Relaxed structures: Ru2VO6

The V and Ru atoms of Ru2VO6 were arranged in different patterns on the sites that they share. All patterns used one cell of 18 atoms with 6 of these sites, and the atoms and the lattice relaxed.

Ru2VO6 (P-421m), relaxed in PBEsol:
{"group": "P-42_1m", "cell": {"a": 4.584, "c": 8.577}, "sites": [["O", "4e", 0.1965, 0.6965, 0.9127], ["O", "4e", 0.1983, 0.6983, 0.2644], ["O", "4e", 0.216, 0.716, 0.5759], ["Ru", "2c", 0, 0.5, 0.0905], ["Ru", "2c", 0, 0.5, 0.7365], ["V", "2c", 0, 0.5, 0.4335]]}

Ru2VO6 (Cmmm), relaxed in PBEsol:
{"group": "Cmmm", "cell": {"a": 6.543, "b": 6.588, "c": 8.377}, "sites": [["O", "4g", 0.1926, 0, 0], ["O", "4j", 0, 0.2979, 0.5], ["O", "8n", 0, 0.2842, 0.163], ["O", "8o", 0.2056, 0, 0.3216], ["Ru", "2b", 0, 0.5, 0], ["Ru", "2d", 0, 0, 0.5], ["Ru", "4l", 0, 0.5, 0.3244], ["V", "4k", 0, 0, 0.1729]]}
